Relaxed structures: GeSb2Te4

The amount of I in GeSb2Te4 was varied, by putting it in place of one Te atom (next to 3 Ge and 3 Sb) in cells of 28 and 7 atoms. In each cell the atoms and the lattice relaxed.

GeSb2Te4 (R3m), relaxed in LDA (CP2K):
{"group": "R3m", "cell": {"a": 4.232, "c": 40.338}, "sites": [["Ge", "3a", 0, 0, 0.5704], ["Sb", "3a", 0, 0, 0.4282], ["Sb", "3a", 0, 0, 0.9969], ["Te", "3a", 0, 0, 0.137], ["Te", "3a", 0, 0, 0.2871], ["Te", "3a", 0, 0, 0.7115], ["Te", "3a", 0, 0, 0.869]]}

I substituting for Te (next to 3 Ge and 3 Sb) in GeSb2Te4 (R3m), 6.25% I, relaxed in rev-vdW-DF2 (VASP):
{"group": "R3m", "cell": {"a": 8.636, "c": 40.851}, "sites": [["Ge", "3a", 0, 0, 0.0694], ["Ge", "9b", 0.007, 0.5035, 0.0688], ["I", "3a", 0, 0, 0.7862], ["Sb", "3a", 0, 0, 0.4953], ["Sb", "3a", 0, 0, 0.926], ["Sb", "9b", 0.1685, 0.3371, 0.263], ["Sb", "9b", 0.1714, 0.3428, 0.8332], ["Te", "3a", 0, 0, 0.211], ["Te", "3a", 0, 0, 0.3664], ["Te", "3a", 0, 0, 0.6381], ["Te", "9b", 0.0031, 0.5015, 0.7882], ["Te", "9b", 0.0034, 0.5017, 0.2117], ["Te", "9b", 0.0043, 0.5021, 0.636], ["Te", "9b", 0.1672, 0.3344, 0.7016]]}

I substituting for Te (next to 3 Ge and 3 Sb) in GeSb2Te4 (R3m), 6.25% I, relaxed in r2SCAN+rVV10 (VASP):
{"group": "R3m", "cell": {"a": 8.563, "c": 41.828}, "sites": [["Ge", "3a", 0, 0, 0.5708], ["Ge", "9b", 0.0069, 0.5034, 0.5703], ["I", "3a", 0, 0, 0.2878], ["Sb", "3a", 0, 0, 0.4234], ["Sb", "3a", 0, 0, 0.9949], ["Sb", "9b", 0.1685, 0.3369, 0.7611], ["Sb", "9b", 0.1715, 0.3431, 0.3334], ["Te", "3a", 0, 0, 0.1346], ["Te", "3a", 0, 0, 0.7101], ["Te", "3a", 0, 0, 0.8693], ["Te", "9b", 0.0031, 0.5016, 0.7111], ["Te", "9b", 0.0035, 0.5018, 0.2898], ["Te", "9b", 0.0038, 0.5019, 0.1327], ["Te", "9b", 0.1671, 0.3341, 0.2047]]}

I substituting for Te (next to 3 Ge and 3 Sb) in GeSb2Te4 (R3m), 6.25% I, relaxed in LDA (CP2K):
{"group": "R3m", "cell": {"a": 8.534, "c": 39.964}, "sites": [["Ge", "3a", 0, 0, 0.0698], ["Ge", "9b", 0.007, 0.5035, 0.0693], ["I", "3a", 0, 0, 0.7851], ["Sb", "3a", 0, 0, 0.495], ["Sb", "3a", 0, 0, 0.9264], ["Sb", "9b", 0.1685, 0.3369, 0.2632], ["Sb", "9b", 0.1713, 0.3426, 0.8327], ["Te", "3a", 0, 0, 0.2109], ["Te", "3a", 0, 0, 0.3667], ["Te", "3a", 0, 0, 0.6388], ["Te", "9b", 0.0024, 0.5012, 0.7871], ["Te", "9b", 0.003, 0.5015, 0.2115], ["Te", "9b", 0.004, 0.502, 0.6369], ["Te", "9b", 0.1673, 0.3346, 0.7017]]}

I substituting for Te (next to 3 Ge and 3 Sb) in GeSb2Te4 (R3m), 25% I, relaxed in rev-vdW-DF2 (VASP):
7
Lattice="-4.4688 0 0 -2.2344 -3.8701 0 0 -2.5801 13.1653" pbc="T T T"
Sb -2.234 -3.87 0.205
Te -4.469 -2.58 1.791
Sb -2.234 -1.29 3.846
Te -2.234 -3.87 5.357
Te -4.469 -2.58 7.809
Ge -4.469 -5.16 9.146
I -2.234 -3.87 11.342

I substituting for Te (next to 3 Ge and 3 Sb) in GeSb2Te4 (R3m), 25% I, relaxed in r2SCAN+rVV10 (VASP):
7
Lattice="-4.434 0 0 -2.217 -3.8399 0 0 -2.5599 13.3836" pbc="T T T"
Sb -2.217 -3.84 0.222
Te -4.434 -2.56 1.814
Sb -2.217 -1.28 3.856
Te -2.217 -3.84 5.349
Te -4.434 -2.56 8.002
Ge -4.434 -5.12 9.317
I -2.217 -3.84 11.591

I substituting for Te (next to 3 Ge and 3 Sb) in GeSb2Te4 (R3m), 25% I, relaxed in LDA (CP2K):
7
Lattice="-4.4091 0 0 -2.2046 -3.8184 0 0 -2.5456 12.8836" pbc="T T T"
Sb -2.205 -3.818 0.173
Te -4.409 -2.546 1.747
Sb -2.205 -1.273 3.772
Te -2.205 -3.818 5.279
Te -4.409 -2.546 7.655
Ge -4.409 -5.091 8.979
I -2.205 -3.818 11.047
